Hf6CO (P312)

This crystal was modelled from Zr3O (P6322) by replacing 50% of the O by C in an ordered pattern, then replacing Zr by Hf.

The geometry is from PBEsol (VASP, 520 eV cutoff) under symmetry constraints. Values from the machine-learned potential MACE-MPA-0 and r2SCAN (VASP) follow a separate relaxation.

Computing times, on virtual CPUs of a shared server
Method | k-points | One run
PBEsol (VASP) | 8×8×8 | 2.7 min on 1 CPU
r2SCAN (VASP) | 8×8×8 | 3.1 min on 4 CPUs
MACE-MPA-0 | n/a | under 1 s on 1 CPU
One run is the wall time to compute the 8-atom cell from scratch, at fixed geometry with those k-points, plus any analysis of its bands, orbitals and charges, which differs between methods.

The density of states is a broadened average over interpolated bands, and can be 20% or more from the value at the Fermi level itself. The formation energy's elemental references include diamond-cubic C.

The crystal is trigonal, P312 (No. 149), with a = 5.535 Å, c = 5.187 Å. Its sites are C 1f (2/3, 1/3, 1/2); O 1c (1/3, 2/3, 0); Hf 6l (0.6579, 0.0029, 0.250).

Method | Formation energy (eV/atom) | Volume per atom (Å³) | Bulk modulus (GPa) | Density of states at E_F (states/eV per atom)
PBEsol | −0.989 | 17.20 | n/a | 0.43
MACE-MPA-0 | −0.965 | 17.71 | 144 | n/a
r2SCAN | n/a | 17.56 | n/a | 0.32

It has no band gap in PBEsol, and the states at the Fermi level are mainly Hf d.

At 0 K, MACE-MPA-0 finds no imaginary vibration in a supercell of 64 atoms.